Computed properties of Pb4Sn4Se2TeS5 (Pm)

This crystal was modelled from Pb2Sn2SeTe3 (R3m; itself made from PbTe by substitution) by replacing 83.3% of the Te by S in an ordered pattern.

Method
Structure relaxed by PBEsol in the program VASP. Relaxed separately: the machine-learned potential PET-OMat-S.

Computing times, on virtual CPUs of a shared Intel Xeon server
Method | k-points | One run
PBEsol (VASP) | 6×3×2 | 4.1 min on 2 CPUs
r2SCAN (VASP) | 6×3×2 | 4.4 min on 4 CPUs
HSE06 (VASP) | 3×2×1 | 92 s on 12 CPUs
sX-LDA (VASP) | 3×2×1 | 2.6 min on 12 CPUs
PET-OMat-S | n/a | under 1 s on 1 CPU
One run is the wall time to compute the 16-atom cell from scratch, at fixed geometry with those k-points, plus any analysis of its bands, orbitals and charges, which differs between methods.

The formation energy's elemental references include the S8 molecule. Optical values are for the mean permittivity over polarisations, from direct transitions, broadened by 0.1 eV or more, and lack excitons, local fields and phonons. They have a k-mesh of their own (8×4×4), which can leave them a few per cent off. In tests on known crystals, the index and extinction at 193 nm were typically 0.1 off, and at times 0.6.

Structure
The crystal is monoclinic (Pm). Its primitive cell in fractional coordinates:
a, b, c = 4.203, 7.266, 13.949 Å; α, β, γ = 99.71°, 90°, 90°
Se 0 0.2487 0.7558
Se 0.5 0.7524 0.7589
Sn 0.5 0.8573 0.1171
Sn 0 0.3946 0.1129
Sn 0.5 0.1251 0.8861
Sn 0 0.6353 0.8835
S 0 0.992 0.9989
S 0.5 0.4986 0.9944
S 0 0.7383 0.2355
S 0.5 0.0018 0.5079
S 0 0.4952 0.4928
Te 0.5 0.2458 0.2419
Pb 0 0.1221 0.3854
Pb 0.5 0.6385 0.3758
Pb 0 0.877 0.6274
Pb 0.5 0.3774 0.6256

Properties
Property | PBEsol | PET-OMat-S
Formation energy (eV/atom) | −0.463 | −0.460
Volume per atom (Å³) | 26.25 | 28.14
Reflectance at 589 nm (%) | 58.8 | n/a
Refractive index at 589 nm | 5.29 | n/a
Extinction coefficient at 193 nm | 1.60 | n/a
Bulk modulus (GPa) | n/a | 25

It has no band gap in PBEsol.

Stability
At 0 K, PET-OMat-S finds no imaginary vibration in a supercell of 32 atoms. Its PBEsol energy of mixing from Pb2Sn2SeTe3 and Pb2Sn2SeS3 in the R3m structure is +13 meV/atom.